Relaxed structures from a DFT study of interstitial W in Al2O3 (R-3c)

They can include metastable forms and reference structures, such as a clean host or a free molecule. Learned potentials proposed many of the starting structures, and made any amorphous part.

A periodic cell (Al76O114W, charge +4, atomic moments summing to 1.9 μB), relaxed in r2SCAN:
191
Lattice="7.1392 9.6176 4.3319 11.8987 -1.3739 -4.3319 -4.7595 10.9915 -4.3319" pbc="T T T"
O 7.865 8.127 -7.586
O 8.041 10.976 -7.583
O 5.481 9.67 -7.489
Al 7.163 9.594 -6.7
Al 7.127 6.866 -6.238
Al 9.527 10.999 -6.245
Al 4.751 10.987 -6.037
O 8.7 4.331 -5.392
O 6.207 5.492 -5.399
O 10.952 5.478 -5.435
O 4.028 6.751 -5.409
O 8.795 6.784 -5.413
O 1.649 8.347 -5.411
O 6.42 8.346 -5.398
O 11.184 8.354 -5.408
O 3.826 9.598 -5.363
O 8.602 9.625 -5.411
O 1.636 10.874 -5.402
O 6.424 10.878 -5.374
O 11.177 10.878 -5.417
O 4.021 12.498 -5.379
O 8.793 12.483 -5.416
O 10.977 13.744 -5.403
O 6.216 13.756 -5.411
O 8.794 15.007 -5.401
Al 4.765 8.216 -4.565
Al -0.003 8.251 -4.583
Al 9.526 8.265 -4.572
Al 2.349 12.372 -4.574
Al 7.158 12.386 -4.574
Al 11.887 12.367 -4.576
Al 7.069 4.132 -4.51
Al 11.93 4.175 -4.532
Al 9.511 16.476 -4.549
Al 4.744 5.499 -4.076
Al 9.514 5.548 -4.054
Al -2.379 9.633 -4.096
Al 2.363 9.601 -4.075
Al 7.163 9.612 -4.076
Al 11.883 9.616 -4.107
Al 9.523 13.746 -4.079
Al 4.75 13.768 -4.087
Al 11.955 1.401 -4.003
Al 11.914 17.802 -4.041
O 7.888 2.839 -3.276
O 10.431 4.123 -3.281
O -1.446 8.28 -3.262
O 5.496 9.491 -3.269
O 3.092 11.112 -3.272
O 12.6 11.097 -3.259
O 5.689 12.383 -3.274
O 10.255 17.768 -3.253
O 10.293 1.265 -3.172
O 12.639 2.888 -3.228
O 5.671 4.111 -3.238
O 3.098 5.377 -3.24
O 7.864 5.381 -3.233
O 12.629 5.402 -3.243
O 0.725 6.985 -3.247
O 5.486 6.975 -3.235
O 10.259 6.998 -3.248
O 3.298 8.231 -3.239
O 8.067 8.245 -3.237
O 12.856 8.267 -3.244
O 0.73 9.507 -3.236
O 10.252 9.508 -3.25
O -1.658 11.109 -3.243
O 7.88 11.11 -3.244
O 0.913 12.369 -3.242
O 10.442 12.373 -3.243
O -1.667 13.634 -3.246
O 3.098 13.641 -3.248
O 7.869 13.636 -3.243
O 12.636 13.616 -3.231
O 5.483 15.233 -3.241
O 10.255 15.232 -3.241
O 15.01 15.217 -3.245
O 8.067 16.496 -3.244
O 12.832 16.462 -3.236
O 8.041 0.01 -3.141
Al 4.76 10.991 -2.597
Al 4.743 2.744 -2.388
Al 9.521 2.773 -2.378
Al 14.289 2.758 -2.385
Al 2.375 6.865 -2.407
Al 7.14 6.874 -2.403
Al 11.884 6.87 -2.397
Al -2.379 6.989 -2.431
Al -0.009 10.992 -2.412
Al 9.53 10.993 -2.413
Al 14.16 10.992 -2.417
Al 2.365 15.131 -2.436
Al 7.142 15.13 -2.425
Al 11.896 15.103 -2.388
Al 9.492 19.215 -2.367
Al 2.349 12.384 -1.951
Al 7.169 12.372 -1.951
Al 4.754 -0.001 -1.914
Al 2.398 4.136 -1.909
Al 7.128 4.133 -1.896
Al 11.907 4.133 -1.897
Al 0.004 8.247 -1.934
Al 4.752 8.22 -1.941
Al 9.525 8.247 -1.928
Al 14.195 8.187 -1.898
Al 11.877 12.376 -1.921
W 16.651 12.447 -1.906
Al -0.007 16.468 -1.918
Al 4.759 16.519 -1.948
Al 9.52 16.478 -1.914
O 4.03 1.487 -1.076
O 1.441 2.715 -1.073
O 6.211 2.751 -1.085
O 4.024 4.01 -1.071
O 8.786 4.02 -1.088
O 1.65 5.604 -1.073
O 6.401 5.619 -1.08
O 11.161 5.612 -1.085
O 15.925 5.632 -1.075
O 13.348 6.849 -1.068
O 3.83 6.875 -1.065
O 8.589 6.887 -1.081
O 1.637 8.111 -1.076
O 11.18 8.133 -1.09
O 6.388 8.156 -1.062
O 15.932 8.234 -1.085
O 3.986 9.727 -1.148
O 8.813 9.733 -1.084
O 13.558 9.724 -1.09
O 1.488 11.002 -1.057
O 6.239 10.968 -1.14
O 10.988 10.996 -1.079
O 8.788 12.249 -1.065
O 13.599 12.224 -1.092
O 4.045 12.296 -1.15
O 6.407 13.829 -1.072
O 11.174 13.844 -1.067
O 1.649 13.862 -1.076
O 8.594 15.103 -1.081
O 3.805 15.16 -1.11
O 1.638 16.393 -1.083
O 6.409 16.377 -1.094
O 4.022 17.989 -1.092
O 6.214 19.237 -1.087
O -0.647 3.963 -1.042
O 15.816 10.783 -1.01
Al 4.734 13.822 -0.404
Al 2.345 9.575 -0.281
Al 7.192 9.609 -0.283
Al 2.403 1.367 -0.22
Al 4.755 5.492 -0.239
Al 9.511 5.51 -0.248
Al 11.881 9.609 -0.231
Al 9.525 13.734 -0.239
Al 2.388 17.863 -0.234
Al 4.753 10.986 -0.13
Al 2.388 6.864 0.247
Al 7.137 6.863 0.23
Al 16.668 9.582 0.176
Al 9.539 10.99 0.233
Al 7.175 15.14 0.208
Al 2.336 15.153 0.202
Al 4.748 2.751 0.25
Al 11.894 6.87 0.251
Al 14.237 10.968 0.301
O 3.294 13.694 1.031
O 5.474 15.081 0.997
O 5.476 4.235 1.084
O 3.304 5.51 1.102
O 8.057 5.507 1.072
O 5.493 6.747 1.079
O 10.242 6.767 1.074
O 3.107 8.387 1.099
O 7.834 8.369 1.087
O 12.629 8.359 1.079
O 10.434 9.616 1.083
O 5.551 9.683 1.107
O 7.85 10.844 1.089
O 12.608 10.879 1.088
O 3.249 10.952 1.121
O 5.501 12.299 1.134
O 10.225 12.475 1.102
O 8.043 13.749 1.088
Al 4.745 8.141 1.921
Al 9.537 8.24 1.919
Al 7.277 12.349 1.912
Al 4.758 10.928 2.194
Al 7.21 9.545 2.429
O 6.189 8.251 3.247
O 6.283 11.016 3.237
O 8.802 9.512 3.26

A periodic cell (Al76O114W, charge +2, atomic moments summing to 1.9 μB), relaxed in r2SCAN:
191
Lattice="7.1392 9.6176 4.3319 11.8987 -1.3739 -4.3319 -4.7595 10.9915 -4.3319" pbc="T T T"
O 7.87 8.127 -7.582
O 5.49 9.685 -7.577
O 8.091 10.965 -7.58
Al 7.153 9.606 -6.733
Al 7.125 6.881 -6.263
Al 9.528 10.995 -6.259
Al 4.755 10.932 -6.238
O 8.692 4.337 -5.41
O 6.186 5.523 -5.416
O 10.963 5.508 -5.432
O 4.019 6.762 -5.409
O 8.788 6.803 -5.419
O 1.648 8.352 -5.414
O 6.408 8.36 -5.414
O 11.17 8.361 -5.419
O 3.831 9.6 -5.405
O 8.592 9.632 -5.417
O 1.651 10.876 -5.419
O 6.407 10.885 -5.415
O 11.17 10.88 -5.421
O 4.039 12.437 -5.359
O 8.791 12.479 -5.42
O 10.979 13.739 -5.414
O 6.242 13.766 -5.361
O 8.806 15.005 -5.406
Al 7.01 4.159 -4.572
Al 11.994 4.217 -4.573
Al 4.759 8.239 -4.565
Al 0.001 8.251 -4.578
Al 9.522 8.294 -4.577
Al 2.354 12.349 -4.557
Al 7.164 12.352 -4.558
Al 11.891 12.363 -4.578
Al 9.522 16.489 -4.565
W 9.519 2.748 -4.335
Al 12.028 1.339 -4.092
Al 4.718 5.523 -4.087
Al 9.485 5.627 -4.093
Al -2.38 9.622 -4.099
Al 2.377 9.609 -4.085
Al 7.133 9.613 -4.089
Al 11.894 9.616 -4.099
Al 9.526 13.741 -4.086
Al 11.894 17.812 -4.087
Al 4.759 13.74 -3.905
O 10.344 1.163 -3.253
O 7.735 2.823 -3.251
O 10.48 4.258 -3.257
O 8.059 8.246 -3.251
O 12.824 8.248 -3.25
O -1.453 8.261 -3.258
O 5.486 9.503 -3.25
O 10.246 9.518 -3.255
O -1.641 11.098 -3.255
O 12.611 11.1 -3.257
O -1.649 13.629 -3.251
O 8.064 16.487 -3.251
O 8.074 -0.013 -3.232
O 12.63 2.877 -3.233
O 5.643 4.141 -3.245
O 3.094 5.388 -3.247
O 7.851 5.378 -3.233
O 12.664 5.408 -3.246
O 0.728 6.984 -3.245
O 5.483 6.984 -3.245
O 10.255 7.022 -3.249
O 3.302 8.244 -3.243
O 0.73 9.508 -3.25
O 3.099 11.099 -3.247
O 7.868 11.099 -3.25
O 0.918 12.367 -3.249
O 5.688 12.353 -3.222
O 10.438 12.366 -3.25
O 3.094 13.628 -3.222
O 7.874 13.621 -3.248
O 12.625 13.625 -3.244
O 5.496 15.237 -3.222
O 10.247 15.224 -3.243
O 15.01 15.22 -3.249
O 12.824 16.472 -3.247
O 10.247 17.743 -3.245
Al 4.742 2.742 -2.401
Al 14.297 2.749 -2.397
Al -2.376 6.928 -2.426
Al 2.381 6.879 -2.405
Al 7.129 6.886 -2.398
Al 11.901 6.888 -2.402
Al -0.003 10.99 -2.41
Al 4.75 10.966 -2.41
Al 9.521 10.99 -2.41
Al 14.227 10.966 -2.425
Al 2.362 15.134 -2.409
Al 7.165 15.118 -2.41
Al 11.889 15.11 -2.405
Al 9.509 19.218 -2.397
Al 9.514 2.744 -2.023
Al 4.757 -0.01 -1.927
Al 2.397 4.128 -1.931
Al 11.949 4.147 -1.907
Al 7.09 4.154 -1.906
Al 4.759 8.241 -1.922
Al 14.275 8.226 -1.931
Al 0.009 8.261 -1.935
Al 9.511 8.25 -1.927
Al 7.156 12.345 -1.923
Al 2.353 12.36 -1.922
Al 11.88 12.365 -1.934
Al -0.002 16.488 -1.922
Al 4.768 16.513 -1.923
Al 9.52 16.488 -1.922
O 4.045 1.482 -1.085
O 1.497 2.727 -1.088
O 6.222 2.748 -1.083
O -0.591 4.045 -1.08
O 4.036 4.01 -1.082
O 1.689 5.621 -1.085
O 6.398 5.621 -1.074
O 11.166 5.602 -1.084
O 15.93 5.595 -1.077
O 3.846 6.876 -1.077
O 8.593 6.87 -1.088
O 13.353 6.865 -1.082
O 1.651 8.135 -1.081
O 6.409 8.135 -1.082
O 11.159 8.121 -1.085
O 15.921 8.092 -1.084
O 4.027 9.727 -1.082
O 8.789 9.73 -1.089
O 13.512 9.705 -1.087
O 15.696 10.854 -1.077
O 1.454 10.992 -1.081
O 6.215 10.982 -1.084
O 10.971 10.989 -1.087
O 4.022 12.241 -1.11
O 13.547 12.237 -1.098
O 8.791 12.251 -1.082
O 11.167 13.85 -1.081
O 1.644 13.857 -1.083
O 6.425 13.85 -1.11
O 3.83 15.126 -1.11
O 8.599 15.111 -1.082
O 1.651 16.379 -1.082
O 6.419 16.379 -1.084
O 4.032 17.976 -1.082
O 6.216 19.235 -1.089
O 8.752 4.019 -1.028
Al 4.759 13.739 -0.431
Al 2.42 1.346 -0.245
Al 4.755 5.499 -0.233
Al 9.518 5.525 -0.226
Al 16.691 9.487 -0.24
Al 2.373 9.62 -0.243
Al 7.144 9.613 -0.246
Al 11.854 9.596 -0.245
Al 9.52 13.732 -0.244
Al 2.385 17.866 -0.244
Al 4.758 2.755 0.244
Al 2.424 6.891 0.245
Al 7.133 6.875 0.246
Al 11.905 6.867 0.243
Al 14.183 10.896 0.24
Al 4.76 10.962 0.225
Al 9.522 10.989 0.232
Al 2.354 15.127 0.226
Al 7.164 15.129 0.225
O 5.526 12.467 1.027
O 3.274 13.713 1.028
O 5.478 15.04 1.027
O 5.486 4.236 1.082
O 3.307 5.499 1.087
O 8.062 5.505 1.084
O 5.488 6.758 1.089
O 10.25 6.76 1.082
O 3.119 8.366 1.085
O 7.869 8.353 1.082
O 12.626 8.352 1.081
O 5.684 9.617 1.088
O 10.431 9.611 1.077
O 3.111 10.885 1.084
O 7.879 10.867 1.074
O 12.589 10.867 1.084
O 10.242 12.478 1.081
O 8.055 13.739 1.083
Al 4.767 8.237 1.927
Al 9.518 8.246 1.922
Al 7.188 12.334 1.906
Al 4.761 13.741 2.018
Al 7.149 9.602 2.397
O 8.795 9.503 3.245
O 6.426 11.11 3.233
O 6.219 8.242 3.251

A periodic cell (Al76O114W), relaxed in r2SCAN:
191
Lattice="7.1392 9.6176 4.3319 11.8987 -1.3739 -4.3319 -4.7595 10.9915 -4.3319" pbc="T T T"
O 7.869 8.132 -7.587
O 5.489 9.65 -7.572
O 8.102 10.97 -7.583
Al 7.146 9.612 -6.744
Al 7.132 6.876 -6.252
Al 4.766 10.944 -6.264
Al 9.526 10.994 -6.263
O 8.661 4.434 -5.45
O 6.177 5.518 -5.411
O 10.975 5.521 -5.438
O 4.016 6.767 -5.408
O 8.789 6.837 -5.423
O 1.649 8.352 -5.414
O 6.409 8.356 -5.408
O 11.174 8.366 -5.419
O 3.834 9.607 -5.403
O 8.596 9.635 -5.414
O 1.651 10.878 -5.414
O 6.412 10.87 -5.396
O 11.171 10.883 -5.421
O 4.043 12.451 -5.364
O 8.794 12.476 -5.412
O 10.981 13.739 -5.414
O 6.24 13.764 -5.359
O 8.805 15.006 -5.4
Al 7.063 4.13 -4.576
Al 11.939 4.177 -4.574
Al 0.002 8.249 -4.574
Al 4.76 8.243 -4.568
Al 9.522 8.279 -4.574
Al 2.362 12.358 -4.567
Al 7.157 12.353 -4.565
Al 11.893 12.363 -4.575
Al 9.522 16.49 -4.567
W 9.523 2.749 -4.331
Al 11.976 1.366 -4.087
Al 4.725 5.52 -4.089
Al 9.489 5.556 -4.087
Al -2.38 9.619 -4.097
Al 2.379 9.613 -4.091
Al 7.135 9.615 -4.093
Al 11.895 9.615 -4.098
Al 9.525 13.742 -4.089
Al 11.896 17.826 -4.09
Al 4.76 13.74 -3.951
O 0.73 6.984 -3.251
O 10.246 7.023 -3.252
O 12.819 8.244 -3.256
O -1.454 8.256 -3.261
O 0.731 9.51 -3.251
O 10.247 9.521 -3.255
O -1.636 11.095 -3.256
O 12.612 11.099 -3.264
O 10.436 12.365 -3.25
O 12.622 13.629 -3.253
O 15.005 15.236 -3.268
O 8.063 -0.024 -3.225
O 10.377 1.06 -3.215
O 7.625 2.863 -3.223
O 12.653 2.872 -3.219
O 5.608 4.165 -3.24
O 10.558 4.327 -3.208
O 3.09 5.393 -3.249
O 7.844 5.4 -3.222
O 12.698 5.425 -3.239
O 5.48 6.992 -3.245
O 3.299 8.248 -3.244
O 8.054 8.258 -3.24
O 5.486 9.507 -3.247
O 3.102 11.101 -3.249
O 7.869 11.102 -3.247
O 0.922 12.365 -3.248
O 5.686 12.357 -3.225
O -1.634 13.626 -3.239
O 3.099 13.629 -3.226
O 7.875 13.623 -3.246
O 5.494 15.234 -3.224
O 10.246 15.223 -3.244
O 8.063 16.486 -3.245
O 12.821 16.47 -3.25
O 10.243 17.739 -3.246
Al 4.751 2.746 -2.413
Al 14.297 2.748 -2.4
Al -2.386 6.919 -2.401
Al 2.379 6.877 -2.401
Al 7.13 6.884 -2.402
Al 11.9 6.878 -2.412
Al -0.001 10.99 -2.407
Al 4.753 10.972 -2.408
Al 9.521 10.989 -2.406
Al 14.232 10.961 -2.404
Al 2.367 15.129 -2.408
Al 7.16 15.117 -2.406
Al 11.892 15.112 -2.401
Al 9.514 19.222 -2.402
Al 9.527 2.753 -2.09
Al 4.76 -0.007 -1.931
Al 2.387 4.124 -1.919
Al 7.094 4.145 -1.932
Al 11.944 4.152 -1.928
Al 4.759 8.242 -1.927
Al 9.514 8.247 -1.931
Al 14.278 8.235 -1.92
Al 0.006 8.257 -1.93
Al 2.36 12.362 -1.926
Al 7.152 12.35 -1.925
Al 11.88 12.366 -1.932
Al -0.001 16.489 -1.926
Al 4.766 16.506 -1.925
Al 9.52 16.489 -1.926
O 4.049 1.477 -1.082
O 1.532 2.705 -1.09
O 6.209 2.754 -1.066
O -0.486 4.007 -1.107
O 4.031 4.011 -1.076
O 1.687 5.63 -1.078
O 6.402 5.618 -1.069
O 11.18 5.614 -1.063
O 15.93 5.593 -1.077
O 3.85 6.878 -1.077
O 8.596 6.873 -1.081
O 13.357 6.869 -1.076
O 1.659 8.144 -1.092
O 6.409 8.136 -1.083
O 11.155 8.122 -1.082
O 15.931 8.091 -1.079
O 4.03 9.728 -1.088
O 8.786 9.729 -1.088
O 13.48 9.689 -1.092
O 15.621 10.788 -1.124
O 1.456 10.993 -1.088
O 6.216 10.983 -1.087
O 10.963 10.99 -1.087
O 4.025 12.246 -1.111
O 13.523 12.241 -1.111
O 8.788 12.252 -1.086
O 1.643 13.856 -1.088
O 6.42 13.851 -1.109
O 11.153 13.853 -1.092
O 3.832 15.122 -1.11
O 8.597 15.114 -1.086
O 1.65 16.377 -1.087
O 6.418 16.379 -1.085
O 4.033 17.972 -1.086
O 6.22 19.232 -1.089
O 8.761 4.017 -1.03
Al 4.759 13.739 -0.382
Al 2.413 1.35 -0.242
Al 4.757 5.497 -0.236
Al 9.522 5.517 -0.233
Al 2.375 9.62 -0.24
Al 7.143 9.615 -0.242
Al 11.865 9.603 -0.242
Al 16.689 9.558 -0.245
Al 9.518 13.734 -0.238
Al 2.384 17.864 -0.239
Al 4.76 2.753 0.238
Al 2.414 6.885 0.242
Al 7.136 6.874 0.241
Al 11.904 6.868 0.239
Al 14.239 10.937 0.242
Al 4.757 10.97 0.232
Al 9.521 10.991 0.235
Al 2.361 15.126 0.232
Al 7.157 15.121 0.234
O 5.517 12.472 1.029
O 3.277 13.714 1.025
O 5.475 15.029 1.03
O 5.49 4.235 1.084
O 3.315 5.497 1.087
O 8.063 5.504 1.085
O 5.493 6.759 1.088
O 10.248 6.759 1.085
O 12.62 8.343 1.092
O 3.124 8.365 1.082
O 7.87 8.351 1.081
O 5.683 9.614 1.079
O 10.428 9.609 1.077
O 3.098 10.873 1.063
O 7.877 10.87 1.069
O 12.592 10.858 1.079
O 10.247 12.476 1.076
O 8.07 13.734 1.066
Al 4.765 8.241 1.93
Al 9.519 8.246 1.926
Al 7.183 12.344 1.932
Al 4.748 13.736 2.09
Al 7.149 9.604 2.401
O 6.224 8.23 3.239
O 8.799 9.495 3.245
O 6.435 11.087 3.222

A periodic cell (Al76O114W, charge -2), relaxed in r2SCAN:
191
Lattice="7.1392 9.6176 4.3319 11.8987 -1.3739 -4.3319 -4.7595 10.9915 -4.3319" pbc="T T T"
O 7.872 8.119 -7.589
O 5.508 9.637 -7.559
O 8.075 10.957 -7.585
Al 7.155 9.581 -6.734
Al 9.498 10.991 -6.252
Al 7.134 6.84 -6.239
Al 4.801 10.889 -6.234
O 8.734 4.444 -5.541
O 10.992 5.534 -5.479
O 6.2 5.469 -5.409
O 4.028 6.743 -5.413
O 8.788 6.831 -5.423
O 1.646 8.349 -5.418
O 6.414 8.325 -5.395
O 11.166 8.362 -5.426
O 3.834 9.564 -5.391
O 8.607 9.61 -5.412
O 6.459 10.831 -5.401
O 1.638 10.882 -5.403
O 11.143 10.883 -5.426
O 8.764 12.474 -5.41
O 10.94 13.736 -5.41
O 6.204 13.752 -5.373
O 8.757 15.003 -5.413
O 4.279 12.258 -5.109
Al 7.143 3.982 -4.656
Al 2.345 12.486 -4.724
Al 11.912 4.199 -4.595
Al 4.756 8.212 -4.557
Al 0.004 8.254 -4.58
Al 9.526 8.26 -4.563
Al 7.13 12.354 -4.563
Al 11.895 12.356 -4.59
Al 9.497 16.481 -4.573
W 9.341 2.749 -4.301
Al 11.936 1.348 -4.094
Al 4.786 5.461 -4.084
Al 9.427 5.534 -4.075
Al -2.384 9.616 -4.103
Al 2.386 9.648 -4.08
Al 7.143 9.605 -4.086
Al 11.899 9.614 -4.101
Al 9.508 13.736 -4.094
Al 11.89 17.83 -4.082
Al 4.793 13.713 -3.925
Al 7.26 1.528 -3.63
O 12.614 2.86 -3.25
O 10.544 4.295 -3.316
O 3.106 5.389 -3.263
O 12.67 5.419 -3.251
O 0.737 6.986 -3.269
O 12.805 8.227 -3.27
O -1.454 8.259 -3.278
O 0.721 9.505 -3.258
O 10.248 9.51 -3.252
O -1.66 11.093 -3.253
O 12.6 11.092 -3.297
O 10.414 12.358 -3.255
O 3.083 13.629 -3.252
O 12.586 13.65 -3.314
O 15.007 15.237 -3.282
O 8.052 16.492 -3.252
O 8.092 -0.109 -3.209
O 10.34 1.079 -3.241
O 5.67 4.078 -3.217
O 7.83 5.466 -3.191
O 5.468 6.975 -3.234
O 10.236 7.009 -3.249
O 3.295 8.242 -3.244
O 8.055 8.265 -3.222
O 5.488 9.497 -3.247
O 3.086 11.071 -3.194
O 7.877 11.093 -3.242
O 0.883 12.361 -3.225
O 5.742 12.364 -3.152
O -1.708 13.632 -3.215
O 7.879 13.628 -3.243
O 5.501 15.234 -3.206
O 10.233 15.216 -3.247
O 12.817 16.467 -3.241
O 10.238 17.719 -3.241
Al 14.241 2.773 -2.391
Al -2.361 6.91 -2.427
Al 2.382 6.874 -2.413
Al 7.12 6.889 -2.378
Al 11.893 6.87 -2.416
Al -0.015 10.988 -2.408
Al 4.748 10.971 -2.41
Al 9.515 10.975 -2.403
Al 2.349 15.126 -2.412
Al 7.162 15.118 -2.407
Al 11.892 15.099 -2.402
Al 9.507 19.201 -2.392
Al 4.701 2.775 -2.305
Al 14.236 10.972 -2.325
O 7.479 2.233 -2.035
Al 9.279 2.605 -2.02
Al 11.848 4.114 -1.951
Al 2.35 12.341 -1.977
Al 11.844 12.359 -1.976
Al 4.743 0.01 -1.929
Al 2.331 4.14 -1.927
Al 7.104 4.092 -1.912
Al 4.748 8.239 -1.921
Al 9.521 8.241 -1.917
Al 14.272 8.246 -1.935
Al 0.013 8.262 -1.94
Al 7.157 12.346 -1.909
Al -0.021 16.493 -1.907
Al 4.762 16.504 -1.926
Al 9.527 16.481 -1.925
O 15.882 10.794 -1.417
O 13.448 12.29 -1.27
O 3.974 1.466 -1.068
O 1.464 2.722 -1.088
O -0.63 4.014 -1.127
O 1.639 5.642 -1.101
O 6.386 5.622 -1.052
O 11.157 5.614 -1.08
O 15.916 5.591 -1.066
O 3.831 6.877 -1.074
O 13.351 6.866 -1.083
O 1.659 8.149 -1.099
O 6.397 8.138 -1.073
O 11.172 8.141 -1.078
O 15.925 8.084 -1.079
O 4.035 9.717 -1.079
O 8.787 9.725 -1.08
O 13.542 9.694 -1.122
O 1.435 10.985 -1.094
O 6.222 10.966 -1.082
O 10.958 10.984 -1.091
O 4.023 12.246 -1.126
O 8.79 12.252 -1.073
O 11.149 13.844 -1.095
O 1.639 13.853 -1.111
O 6.433 13.867 -1.111
O 3.83 15.122 -1.124
O 8.6 15.114 -1.084
O 1.646 16.384 -1.08
O 6.417 16.388 -1.087
O 4.03 17.975 -1.088
O 6.213 19.235 -1.092
O 8.767 4.022 -0.95
O 3.889 4.069 -1.05
O 8.594 6.889 -1.05
O 5.921 2.957 -0.844
Al 4.757 13.738 -0.39
Al 16.631 9.588 -0.264
Al 2.363 1.347 -0.242
Al 4.732 5.483 -0.23
Al 9.512 5.51 -0.225
Al 2.371 9.63 -0.245
Al 7.14 9.614 -0.237
Al 11.958 9.651 -0.249
Al 9.527 13.738 -0.233
Al 2.379 17.857 -0.233
Al 2.39 6.89 0.24
Al 7.116 6.864 0.249
Al 11.896 6.887 0.228
Al 4.744 10.978 0.23
Al 9.537 10.983 0.241
Al 2.356 15.116 0.225
Al 7.149 15.123 0.224
Al 4.676 2.764 0.361
O 5.567 12.486 0.943
O 3.078 10.859 1.027
O 3.289 13.724 0.984
O 5.485 15.016 1.013
O 3.273 5.516 1.103
O 8.049 5.513 1.104
O 5.47 6.772 1.094
O 10.247 6.759 1.086
O 3.112 8.357 1.085
O 7.856 8.35 1.086
O 12.626 8.353 1.089
O 5.675 9.619 1.089
O 10.43 9.607 1.081
O 7.881 10.864 1.073
O 12.577 10.889 1.111
O 10.229 12.48 1.091
O 8.058 13.743 1.074
O 5.423 4.274 1.166
Al 4.749 8.244 1.934
Al 9.515 8.247 1.918
Al 7.159 12.335 1.914
Al 4.745 13.684 2.072
Al 7.13 9.599 2.404
O 6.215 8.224 3.246
O 8.778 9.488 3.244
O 6.43 11.081 3.225
